Relaxed structures: SrTiO3

One point defect at a time was put into SrTiO3: O vacancy (5-fold site); Ti vacancy; Sr vacancy. The perfect cell has 30 atoms. Its lattice was held, and the atoms relaxed.

A neutral O vacancy (5-fold site) in SrTiO3 (Amm2), 30-atom cell, spin-polarized, relaxed in PBE (VASP):
29
Lattice="5.6123 0 3.9297 -5.6123 0 3.9297 2.8061 -8.3883 0" pbc="T T T"
O 4.216 -7.023 1.829
O 1.409 -1.357 1.768
Ti 2.789 -5.6 1.953
O 1.381 -4.194 1.964
Ti -0.021 -2.788 1.977
Ti 2.788 0 2.019
O -1.425 -4.194 2.103
O -1.452 -1.365 2.102
O 1.354 -7.033 2.163
Sr 2.816 -8.383 3.93
O -3 -5.703 3.93
O 2.94 -5.561 3.93
Sr -0.003 -5.516 3.93
Sr 5.587 -5.506 3.93
Sr -2.843 -2.872 3.93
Sr 2.791 -2.882 3.93
O 5.434 -2.826 3.93
O 0.15 -2.686 3.93
O 2.782 0 3.93
Sr 5.566 -0.005 3.93
O 1.354 -7.033 5.697
O -1.425 -4.194 5.757
O -1.452 -1.365 5.758
Ti 2.788 0 5.841
Ti 2.789 -5.6 5.907
O 1.381 -4.194 5.895
Ti -0.021 -2.788 5.883
O 4.216 -7.023 6.031
O 1.409 -1.357 6.091

A neutral Ti vacancy in SrTiO3 (Amm2), 30-atom cell, spin-polarized, relaxed in PBE (VASP):
29
Lattice="5.6123 0 3.9297 -5.6123 0 3.9297 2.8061 -8.3883 0" pbc="T T T"
O 4.097 -7.049 1.965
O 1.326 -6.759 1.965
Ti 2.86 -5.548 1.965
O 1.281 -4.383 1.965
O 4.067 -4.119 1.965
Ti -0.035 -2.736 1.965
O 1.506 -1.562 1.965
O -1.219 -1.383 1.965
O 5.575 -8.378 3.835
Sr -2.783 -2.621 3.831
Sr -0.016 -5.723 3.85
O -2.81 -5.573 3.926
O 2.803 -5.573 3.933
O -0.031 -2.857 3.922
O 5.581 -2.857 3.938
O -0.037 -8.378 4.024
Sr 2.843 -8.384 3.982
Sr 5.597 -5.723 4.009
Sr 2.829 -2.621 4.029
O 1.312 -6.959 5.895
O 4.017 -6.935 5.895
Ti 2.813 -5.574 5.895
O 1.262 -4.274 5.895
O 4.094 -4.128 5.895
Ti 0.034 -2.82 5.895
O 1.324 -1.543 5.895
O -1.378 -1.354 5.895
Ti -2.792 -0.012 5.895
Sr 2.843 -8.384 7.807

A neutral Sr vacancy in SrTiO3 (Amm2), 30-atom cell, spin-polarized, relaxed in PBE (VASP):
29
Lattice="5.6123 0 3.9297 -5.6123 0 3.9297 2.8061 -8.3883 0" pbc="T T T"
Ti 2.852 -5.641 1.943
Ti 0.047 -2.742 1.945
Ti 0.062 -8.386 1.963
O 1.319 -6.96 2.019
O 4.19 -6.949 2.02
O 1.315 -4.194 1.984
O 4.12 -4.197 1.968
O -1.483 -1.427 2.011
O 1.387 -1.445 2.031
Sr 2.835 -8.387 3.93
O 5.518 -8.382 3.93
Sr -0.01 -5.591 3.93
O 2.735 -5.58 3.93
Sr 5.663 -5.618 3.93
O -2.882 -5.513 3.93
O 5.558 -2.877 3.93
Sr -2.82 -2.768 3.93
O -0.092 -2.814 3.93
Sr 2.855 -2.794 3.93
O -2.804 -0.007 3.93
O 1.319 -6.96 5.84
O 4.19 -6.949 5.84
O -1.483 -1.427 5.849
O 1.387 -1.445 5.829
Ti 0.062 -8.386 5.896
Ti 2.852 -5.641 5.916
O 1.315 -4.194 5.875
O 4.12 -4.197 5.891
Ti 0.047 -2.742 5.915
